Relaxed structures: GaAl2PAs2

Hydrostatic pressure was applied to GaAl2PAs2. The atoms and the lattice relaxed at each pressure.

GaAl2PAs2 (P3m1), relaxed in r2SCAN (VASP):
{"group": "P3m1", "cell": {"a": 3.963, "c": 9.702}, "sites": [["Al", "1a", 0, 0, 0.9943], ["Al", "1b", "1/3", "2/3", 0.673], ["As", "1b", "1/3", "2/3", 0.4199], ["As", "1c", "2/3", "1/3", 0.0803], ["Ga", "1c", "2/3", "1/3", 0.3329], ["P", "1a", 0, 0, 0.7495]]}

GaAl2PAs2 (P3m1), relaxed in LDA (GPAW):
{"group": "P3m1", "cell": {"a": 3.939, "c": 9.635}, "sites": [["Al", "1a", 0, 0, 0.9942], ["Al", "1b", "1/3", "2/3", 0.6732], ["As", "1b", "1/3", "2/3", 0.4202], ["As", "1c", "2/3", "1/3", 0.0802], ["Ga", "1c", "2/3", "1/3", 0.333], ["P", "1a", 0, 0, 0.7492]]}

GaAl2PAs2 (P3m1), relaxed in PBEsol+D3(BJ) (SIESTA):
{"group": "P3m1", "cell": {"a": 3.951, "c": 9.665}, "sites": [["Al", "1a", 0, 0, 0.9937], ["Al", "1b", "1/3", "2/3", 0.6737], ["As", "1b", "1/3", "2/3", 0.4205], ["As", "1c", "2/3", "1/3", 0.0802], ["Ga", "1c", "2/3", "1/3", 0.3331], ["P", "1a", 0, 0, 0.7489]]}

GaAl2PAs2 (P3m1), at 1 GPa, relaxed in r2SCAN (VASP):
{"group": "P3m1", "cell": {"a": 3.947, "c": 9.662}, "sites": [["Al", "1a", 0, 0, 0.9943], ["Al", "1b", "1/3", "2/3", 0.6731], ["As", "1b", "1/3", "2/3", 0.42], ["As", "1c", "2/3", "1/3", 0.0804], ["Ga", "1c", "2/3", "1/3", 0.3329], ["P", "1a", 0, 0, 0.7494]]}

GaAl2PAs2 (P3m1), at 1 GPa, relaxed in LDA (GPAW):
{"group": "P3m1", "cell": {"a": 3.923, "c": 9.596}, "sites": [["Al", "1a", 0, 0, 0.9941], ["Al", "1b", "1/3", "2/3", 0.6733], ["As", "1b", "1/3", "2/3", 0.4203], ["As", "1c", "2/3", "1/3", 0.0802], ["Ga", "1c", "2/3", "1/3", 0.333], ["P", "1a", 0, 0, 0.7491]]}

GaAl2PAs2 (P3m1), at 1 GPa, relaxed in PBEsol+D3(BJ) (SIESTA):
{"group": "P3m1", "cell": {"a": 3.935, "c": 9.625}, "sites": [["Al", "1a", 0, 0, 0.9937], ["Al", "1b", "1/3", "2/3", 0.6737], ["As", "1b", "1/3", "2/3", 0.4205], ["As", "1c", "2/3", "1/3", 0.0802], ["Ga", "1c", "2/3", "1/3", 0.333], ["P", "1a", 0, 0, 0.7488]]}

GaAl2PAs2 (P3m1), at 2 GPa, relaxed in r2SCAN (VASP):
{"group": "P3m1", "cell": {"a": 3.933, "c": 9.625}, "sites": [["Al", "1a", 0, 0, 0.9942], ["Al", "1b", "1/3", "2/3", 0.6731], ["As", "1b", "1/3", "2/3", 0.42], ["As", "1c", "2/3", "1/3", 0.0804], ["Ga", "1c", "2/3", "1/3", 0.333], ["P", "1a", 0, 0, 0.7493]]}

GaAl2PAs2 (P3m1), at 2 GPa, relaxed in LDA (GPAW):
{"group": "P3m1", "cell": {"a": 3.908, "c": 9.559}, "sites": [["Al", "1a", 0, 0, 0.9941], ["Al", "1b", "1/3", "2/3", 0.6733], ["As", "1b", "1/3", "2/3", 0.4204], ["As", "1c", "2/3", "1/3", 0.0802], ["Ga", "1c", "2/3", "1/3", 0.333], ["P", "1a", 0, 0, 0.749]]}

GaAl2PAs2 (P3m1), at 2 GPa, relaxed in PBEsol+D3(BJ) (SIESTA):
{"group": "P3m1", "cell": {"a": 3.92, "c": 9.586}, "sites": [["Al", "1a", 0, 0, 0.9936], ["Al", "1b", "1/3", "2/3", 0.6738], ["As", "1b", "1/3", "2/3", 0.4206], ["As", "1c", "2/3", "1/3", 0.0803], ["Ga", "1c", "2/3", "1/3", 0.3331], ["P", "1a", 0, 0, 0.7487]]}

GaAl2PAs2 (P3m1), at 4 GPa, relaxed in r2SCAN (VASP):
{"group": "P3m1", "cell": {"a": 3.905, "c": 9.554}, "sites": [["Al", "1a", 0, 0, 0.9942], ["Al", "1b", "1/3", "2/3", 0.6732], ["As", "1b", "1/3", "2/3", 0.4201], ["As", "1c", "2/3", "1/3", 0.0805], ["Ga", "1c", "2/3", "1/3", 0.333], ["P", "1a", 0, 0, 0.7491]]}

GaAl2PAs2 (P3m1), at 4 GPa, relaxed in PBEsol (VASP):
{"group": "P3m1", "cell": {"a": 3.902, "c": 9.544}, "sites": [["Al", "1a", 0, 0, 0.9939], ["Al", "1b", "1/3", "2/3", 0.6733], ["As", "1b", "1/3", "2/3", 0.4199], ["As", "1c", "2/3", "1/3", 0.0809], ["Ga", "1c", "2/3", "1/3", 0.3333], ["P", "1a", 0, 0, 0.7487]]}

GaAl2PAs2 (P3m1), at 4 GPa, relaxed in LDA (GPAW):
{"group": "P3m1", "cell": {"a": 3.881, "c": 9.49}, "sites": [["Al", "1a", 0, 0, 0.994], ["Al", "1b", "1/3", "2/3", 0.6734], ["As", "1b", "1/3", "2/3", 0.4205], ["As", "1c", "2/3", "1/3", 0.0802], ["Ga", "1c", "2/3", "1/3", 0.333], ["P", "1a", 0, 0, 0.7488]]}

GaAl2PAs2 (P3m1), at 4 GPa, relaxed in PBEsol+D3(BJ) (SIESTA):
{"group": "P3m1", "cell": {"a": 3.891, "c": 9.515}, "sites": [["Al", "1a", 0, 0, 0.9935], ["Al", "1b", "1/3", "2/3", 0.6739], ["As", "1b", "1/3", "2/3", 0.4207], ["As", "1c", "2/3", "1/3", 0.0803], ["Ga", "1c", "2/3", "1/3", 0.3331], ["P", "1a", 0, 0, 0.7485]]}
